Computed properties of KNaCd2Bi2 (P4mm)

KNaCd2Bi2 was modelled from KNaMg2Bi2 (P4mm) by replacing Mg by Cd.

r2SCAN: meta-GGA DFT (our DFT code), gave the structure
HSE06: hybrid DFT (our DFT code), relaxed for itself
PBEsol: plane-wave DFT (our DFT code), relaxed for itself

Computing times, on virtual CPUs of a shared AMD EPYC server
Method | k-points | One run
r2SCAN (our DFT code) | 9×9×5 | 74 s on 1 CPU
PBEsol (our DFT code) | 9×9×5 | 50 s on 1 CPU
r2SCAN+SOC (our DFT code) | 9×9×5 | 74 s on 2 CPUs
HSE06 (our DFT code) | 9×9×5 | 50 s on 12 CPUs
B3LYP (our DFT code) | 4×4×2 | 79 s on 1 CPU
One run is the wall time to compute the 6-atom cell from scratch, at fixed geometry with those k-points, plus any analysis of its bands, orbitals and charges, which differs between methods. Semilocal runs correct the energies, forces and stresses of B3LYP (our DFT code) for a coarse k-mesh, and a single run's time leaves them out.

The crystal is tetragonal (P4mm). Its primitive cell in POSCAR format:
KNaCd2Bi2
1.0
4.8083 0 0
0 4.8083 0
0 0 8.2692
Na Cd K Bi
1 2 1 2
Direct
0.5 0.5 0.3234
0.5 0 0.642
0 0.5 0.642
0 0 0.9884
0 0 0.4142
0.5 0.5 0.8654

At 0 K, r2SCAN finds no imaginary vibration at the zone centre.

Property | Method and value
Formation energy (eV/atom) | r2SCAN gives −0.373, HSE06 gives −0.354, PBEsol gives −0.271
Volume per atom (Å³) | r2SCAN gives 31.86, HSE06 gives 32.24, PBEsol gives 30.94
Bulk modulus (GPa) | HSE06 gives 19, PBEsol gives 22
Shear modulus (GPa) | HSE06 gives 10, PBEsol gives 9
Debye temperature from elasticity (K) | HSE06 gives 133, PBEsol gives 128
Highest TO phonon at Γ (cm⁻¹) | r2SCAN gives 135, HSE06 gives 136, PBEsol gives 134

It has no band gap in r2SCAN. It has none in HSE06 either. The hybrid B3LYP in our DFT code disagrees on the band gap, giving 0.29 eV. OFR2 in the program VASP has no result, as it failed a test of convergence.